Computed properties of CoO8Cl2 (R-3)

The starting structure is Materials Project mp-28137.

Method
r2SCAN+rVV10: meta-GGA DFT (our DFT code), gave the structure
HSE06: hybrid DFT (our DFT code), at the r2SCAN+rVV10 geometry
rVV10: plane-wave DFT (our DFT code), relaxed for itself

Computing times, on virtual CPUs of a shared AMD EPYC server
Method | k-points | One run
r2SCAN+rVV10 (our DFT code) | 6×6×6 | 73 s on 1 CPU
r2SCAN+rVV10 (VASP) | 6×6×6 | not given
rVV10 (our DFT code) | 6×6×6 | 52 s on 1 CPU
r2SCAN+SOC (VASP) | 6×6×6 | not given
mBEEF (VASP) | 6×6×6 | not given
r2SCAN (VASP) | 6×6×6 | not given
HISS (our DFT code) | 3×3×3 | 72 s on 1 CPU
HSE06 (our DFT code) | 3×3×3 | 72 s on 1 CPU
PBEsol+DMFT (w2dynamics) | 8×8×8 | not given
One run is the wall time to compute the 11-atom cell from scratch, at fixed geometry with those k-points, plus any analysis of its bands, orbitals and charges, which differs between methods. Semilocal runs correct the energies, forces and stresses of HISS (our DFT code) and HSE06 (our DFT code) for a coarse k-mesh, and a single run's time leaves them out. DMFT's k-points and times are for primitive cells, which can have fewer atoms, and one run covers its bands and all the iterations of its loop.

The HSE06 k-mesh is coarse, which can put its gap about 0.05 eV off. Bulk CoO8Cl2 was computed with parallel spins. At its relaxed geometry under rVV10, the lower of two antiparallel starts ends within 15 meV per magnetic atom, so the true order is left open. A review of the runs doubts the band gap and formation energy from mBEEF (VASP), as the run may have ended in a false, metastable or unconverged electronic or spin state.

Structure
The crystal is trigonal (R-3). Its primitive cell in JSON:
{"lattice_angstrom": [[2.3912, 4.1417, 0.0], [-2.3912, 4.1417, 0.0], [0.0, -2.7611, 6.9566]], "species": ["O", "O", "O", "O", "O", "O", "O", "O", "Cl", "Cl", "Co"], "fractional": [[0.8168, 0.8168, 0.4504], [0.1832, 0.1832, 0.5496], [0.5682, 0.9948, 0.826], [0.4318, 0.0052, 0.174], [0.9948, 0.263, 0.826], [0.0052, 0.737, 0.174], [0.263, 0.5682, 0.826], [0.737, 0.4318, 0.174], [0.7494, 0.7494, 0.2482], [0.2506, 0.2506, 0.7518], [0.0, 0.0, 0.0]]}

Stability
At 0 K, rVV10 finds no imaginary vibration at the zone centre.

Properties
Method | Band gap (eV) | Formation energy (eV/atom) | Spin moment per atom (μB) | Volume per atom (Å³)
r2SCAN+rVV10 | 1.84 | −0.200 | 0.27 | 12.53
HSE06 | 4.91 | n/a | 0.27 | n/a
rVV10 | 0.86 | −0.065 | 0.27 | 13.00

In r2SCAN+rVV10 the valence edge is mainly Co d; the conduction edge is mainly Co d. The hybrid HISS in our DFT code disagrees on the band gap, giving 6.47 eV. Dynamical mean-field theory (PBEsol+DMFT in w2dynamics; U = 8.1 eV and J = 0.88 eV on Co d; a static U of 4 eV on Cl p and 8 eV on O p) describes the paramagnet at 600 K. Such results depend on U and J, and a gap is typically 0.6 eV off. The paramagnet is an insulator, whose states are 90% Co d just below the gap and 93% just above. It has a gap of about 5.3 eV and unscreened d moments of up to 2.9 μB.